Relaxed structures: IrNi3Cu3Al

In IrNi3Cu3Al, every Ir atom was replaced by Ru or Rh. Each began in the structure of IrNi3Cu3Al, and the atoms and the lattice relaxed within its symmetry.

IrNi3Cu3Al (R3m), unstable to distortion according to a learned potential, relaxed in PBEsol (Quantum ESPRESSO):
{"group": "R3m", "cell": {"a": 4.035, "c": 19.7}, "sites": [["Al", "3a", 0, 0, 0.4991], ["Cu", "3a", 0, 0, 0.6216], ["Cu", "3a", 0, 0, 0.7475], ["Cu", "3a", 0, 0, 0.8727], ["Ir", "3a", 0, 0, 0.0013], ["Ni", "3a", 0, 0, 0.1259], ["Ni", "3a", 0, 0, 0.2535], ["Ni", "3a", 0, 0, 0.3782]]}

RuNi3Cu3Al (R3m), unstable to distortion according to a learned potential, relaxed in PBEsol (Quantum ESPRESSO):
{"group": "R3m", "cell": {"a": 4.026, "c": 19.635}, "sites": [["Al", "3a", 0, 0, 0.5011], ["Cu", "3a", 0, 0, 0.1269], ["Cu", "3a", 0, 0, 0.2528], ["Cu", "3a", 0, 0, 0.3785], ["Ni", "3a", 0, 0, 0.6227], ["Ni", "3a", 0, 0, 0.7458], ["Ni", "3a", 0, 0, 0.8741], ["Ru", "3a", 0, 0, 0.9982]]}

RhNi3Cu3Al (R3m), unstable to distortion according to a learned potential, relaxed in r2SCAN (VASP):
{"group": "R3m", "cell": {"a": 4.041, "c": 19.744}, "sites": [["Al", "3a", 0, 0, 0.4991], ["Cu", "3a", 0, 0, 0.622], ["Cu", "3a", 0, 0, 0.7482], ["Cu", "3a", 0, 0, 0.8731], ["Ni", "3a", 0, 0, 0.126], ["Ni", "3a", 0, 0, 0.2521], ["Ni", "3a", 0, 0, 0.3782], ["Rh", "3a", 0, 0, 0.0013]]}

RhNi3Cu3Al (R3m), unstable to distortion according to a learned potential, relaxed in PBEsol (Quantum ESPRESSO):
{"group": "R3m", "cell": {"a": 4.027, "c": 19.669}, "sites": [["Al", "3a", 0, 0, 0.4993], ["Cu", "3a", 0, 0, 0.6222], ["Cu", "3a", 0, 0, 0.7479], ["Cu", "3a", 0, 0, 0.8729], ["Ni", "3a", 0, 0, 0.1258], ["Ni", "3a", 0, 0, 0.2527], ["Ni", "3a", 0, 0, 0.3783], ["Rh", "3a", 0, 0, 0.001]]}
